Relaxed structures: Ti3C2Si

A uniaxial stress strained Ti3C2Si along [1-100]. Positive strain is tensile. The atoms and the rest of the lattice relaxed, so that the only stress is the imposed one.

Ti3C2Si (P63/mmc), -0.5% uniaxial strain along [1-100], relaxed in r2SCAN (VASP):
{"group": "Cmcm", "cell": {"a": 3.074, "b": 5.292, "c": 17.709}, "sites": [["C", "8f", 0, 0.3333, 0.5725], ["Si", "4c", 0, 0.0008, 0.75], ["Ti", "4a", 0, 0, 0], ["Ti", "8f", 0, 0.3331, 0.1352]]}

Ti3C2Si (P63/mmc), -0.5% uniaxial strain along [1-100], relaxed in PBEsol (Quantum ESPRESSO):
{"group": "Cmcm", "cell": {"a": 3.044, "b": 5.243, "c": 17.598}, "sites": [["C", "8f", 0, 0.3334, 0.5721], ["Si", "4c", 0, 0.001, 0.75], ["Ti", "4a", 0, 0, 0], ["Ti", "8f", 0, 0.333, 0.1349]]}

Ti3C2Si (P63/mmc), +0.5% uniaxial strain along [1-100], relaxed in r2SCAN (VASP):
{"group": "Cmcm", "cell": {"a": 3.068, "b": 5.346, "c": 17.67}, "sites": [["C", "8f", 0, 0.3334, 0.0726], ["Si", "4c", 0, 0.0008, 0.75], ["Ti", "4a", 0, 0, 0], ["Ti", "8f", 0, 0.3335, 0.6352]]}

Ti3C2Si (P63/mmc), +0.5% uniaxial strain along [1-100], relaxed in PBEsol (Quantum ESPRESSO):
{"group": "Cmcm", "cell": {"a": 3.039, "b": 5.295, "c": 17.557}, "sites": [["C", "8f", 0, 0.3333, 0.0722], ["Si", "4c", 0, 0.001, 0.75], ["Ti", "4a", 0, 0, 0], ["Ti", "8f", 0, 0.3336, 0.6348]]}

Ti3C2Si (P63/mmc), +1% uniaxial strain along [1-100], relaxed in r2SCAN (VASP):
{"group": "Cmcm", "cell": {"a": 3.066, "b": 5.372, "c": 17.65}, "sites": [["C", "8f", 0, 0.3334, 0.0726], ["Si", "4c", 0, 0.0014, 0.75], ["Ti", "4a", 0, 0, 0], ["Ti", "8f", 0, 0.3336, 0.6352]]}

Ti3C2Si (P63/mmc), +1% uniaxial strain along [1-100], relaxed in PBEsol (Quantum ESPRESSO):
{"group": "Cmcm", "cell": {"a": 3.036, "b": 5.322, "c": 17.537}, "sites": [["C", "8f", 0, 0.3332, 0.0722], ["Si", "4c", 0, 0.0019, 0.75], ["Ti", "4a", 0, 0, 0], ["Ti", "8f", 0, 0.3339, 0.6348]]}

Ti3C2Si (P63/mmc), +1% uniaxial strain along [1-100], other dimensions held, relaxed in r2SCAN (VASP):
{"group": "Cmcm", "cell": {"a": 3.071, "b": 5.372, "c": 17.689}, "sites": [["C", "8f", 0, 0.3334, 0.0725], ["Si", "4c", 0, 0.0012, 0.75], ["Ti", "4a", 0, 0, 0], ["Ti", "8f", 0, 0.3335, 0.635]]}

Ti3C2Si (P63/mmc), +1% uniaxial strain along [1-100], other dimensions held, relaxed in PBEsol (Quantum ESPRESSO):
{"group": "Cmcm", "cell": {"a": 3.042, "b": 5.322, "c": 17.58}, "sites": [["C", "8f", 0, 0.3333, 0.0722], ["Si", "4c", 0, 0.0016, 0.75], ["Ti", "4a", 0, 0, 0], ["Ti", "8f", 0, 0.3338, 0.6347]]}
